Relaxed structures: Cs2LiLuCl6

A uniaxial stress strained Cs2LiLuCl6 along [11-20]. Positive strain is tensile. The atoms and the rest of the lattice relaxed, so that the only stress is the imposed one.

Cs2LiLuCl6 (R-3m), relaxed in LDA (VASP):
{"group": "R-3m", "cell": {"a": 7.121, "c": 35.416}, "sites": [["Cl", "18h", 0.0017, 0.5009, 0.292], ["Cl", "18h", 0.0056, 0.5028, 0.1235], ["Cs", "6c", 0, 0, 0.1259], ["Cs", "6c", 0, 0, 0.2897], ["Li", "6c", 0, 0, 0.4111], ["Lu", "3a", 0, 0, 0], ["Lu", "3b", 0, 0, 0.5]]}

Cs2LiLuCl6 (R-3m), -1.2% uniaxial strain along [11-20], relaxed in LDA (VASP):
{"group": "C2/m", "cell": {"a": 12.371, "b": 7.035, "c": 12.529, "beta": 109.2}, "sites": [["Cl", "4i", 0.121, 0.5, 0.3714], ["Cl", "4i", 0.2084, 0, 0.1239], ["Cl", "8j", 0.0425, 0.2527, 0.876], ["Cl", "8j", 0.1247, 0.2521, 0.6296], ["Cs", "4i", 0.1267, 0, 0.3771], ["Cs", "4i", 0.2106, 0.5, 0.131], ["Li", "4i", 0.0897, 0.5, 0.7658], ["Lu", "2a", 0, 0, 0], ["Lu", "2d", 0, 0.5, 0.5]]}

Cs2LiLuCl6 (R-3m), +1.2% uniaxial strain along [11-20], relaxed in LDA (VASP):
{"group": "C2/m", "cell": {"a": 12.287, "b": 7.206, "c": 12.464, "beta": 109.21}, "sites": [["Cl", "4i", 0.1207, 0.5, 0.3698], ["Cl", "4i", 0.2095, 0, 0.1239], ["Cl", "8j", 0.0423, 0.2499, 0.8761], ["Cl", "8j", 0.1255, 0.2562, 0.6292], ["Cs", "4i", 0.1251, 0, 0.3784], ["Cs", "4i", 0.2101, 0.5, 0.1311], ["Li", "4i", 0.088, 0.5, 0.7675], ["Lu", "2a", 0, 0, 0], ["Lu", "2d", 0, 0.5, 0.5]]}

Cs2LiLuCl6 (R-3m), +2.4% uniaxial strain along [11-20], relaxed in LDA (VASP):
{"group": "C2/m", "cell": {"a": 12.245, "b": 7.291, "c": 12.434, "beta": 109.22}, "sites": [["Cl", "4i", 0.1206, 0.5, 0.369], ["Cl", "4i", 0.2101, 0, 0.1237], ["Cl", "8j", 0.0421, 0.2483, 0.8759], ["Cl", "8j", 0.126, 0.2582, 0.629], ["Cs", "4i", 0.1244, 0, 0.379], ["Cs", "4i", 0.21, 0.5, 0.1311], ["Li", "4i", 0.087, 0.5, 0.7684], ["Lu", "2a", 0, 0, 0], ["Lu", "2d", 0, 0.5, 0.5]]}

Cs2LiLuCl6 (R-3m), +2.4% uniaxial strain along [11-20], other dimensions held, relaxed in LDA (VASP):
{"group": "C2/m", "cell": {"a": 12.333, "b": 7.291, "c": 12.5, "beta": 109.2}, "sites": [["Cl", "4i", 0.1197, 0.5, 0.3694], ["Cl", "4i", 0.2092, 0, 0.1233], ["Cl", "8j", 0.0422, 0.2483, 0.8764], ["Cl", "8j", 0.1253, 0.2586, 0.6289], ["Cs", "4i", 0.1248, 0, 0.3788], ["Cs", "4i", 0.2102, 0.5, 0.1317], ["Li", "4i", 0.0878, 0.5, 0.7686], ["Lu", "2a", 0, 0, 0], ["Lu", "2d", 0, 0.5, 0.5]]}
